Crystal record: Ba2SrReO6 (C2/m)

The starting structure is a calculated one, made by putting other elements into a structure from the Materials Project or the Crystallography Open Database and relaxing it with the learned potential PET-OMat.

Our DFT code relaxed the cell in r2SCAN, with our DFT code's soft PAW datasets, plane waves to 500 eV, Gaussian smearing of 0.1 eV. That geometry also served for the hybrid HSE06 (our DFT code). A copy was also relaxed with PBEsol (our DFT code) and the machine-learned potential MACE-MPA-0.

Computing times, on virtual CPUs of a shared Intel Xeon server
Method | k-points | One run
r2SCAN (our DFT code) | 6×6×6 | 51 s on 8 CPUs
r2SCAN (GPAW) | 6×6×6 | not given
PBEsol (our DFT code) | 6×6×6 | 1.7 min on 4 CPUs
r2SCAN+D3(BJ) (our DFT code) | 6×6×6 | 85 s on 1 CPU
HSE06 (our DFT code) | 6×6×6 | 3.3 min on 4 CPUs
HSE03 (our DFT code) | 6×6×6 | 2.7 min on 4 CPUs
MACE-MPA-0 | n/a | under 1 s on 1 CPU
One run is the wall time to compute the 10-atom cell from scratch, at fixed geometry with those k-points, plus any analysis of its bands, orbitals and charges, which differs between methods.

HSE06 tends to make a metal's bands too wide and its moments too large, so a GGA is often nearer to measurement. The density of states is a broadened average over interpolated bands, and can be 20% or more from the value at the Fermi level itself.

Method | Formation energy (eV/atom) | Volume per atom (Å³) | Density of states at E_F (states/eV per atom)
r2SCAN | −2.689 | 15.68 | 0.56
HSE06 | n/a | n/a | 0.44
PBEsol | −2.550 | 15.35 | 0.52
MACE-MPA-0 | −2.592 | 16.30 | n/a

It has no band gap in r2SCAN. It has none in HSE06 or HSE03 either.

At 0 K, MACE-MPA-0 finds it unstable against strain.

data_Ba2SrReO6
_symmetry_space_group_name_H-M 'C2/m'
_symmetry_Int_Tables_number 12
_cell_length_a 10.42
_cell_length_b 6.014
_cell_length_c 6.117
_cell_angle_alpha 90
_cell_angle_beta 125.11
_cell_angle_gamma 90
loop_
_atom_site_label
_atom_site_fract_x
_atom_site_fract_y
_atom_site_fract_z
O1 0.2808 0 0.2187
O2 0.0341 0.2752 0.3161
Sr1 0 0 0
Ba1 0.2473 0 0.742
Re1 0 0.5 0.5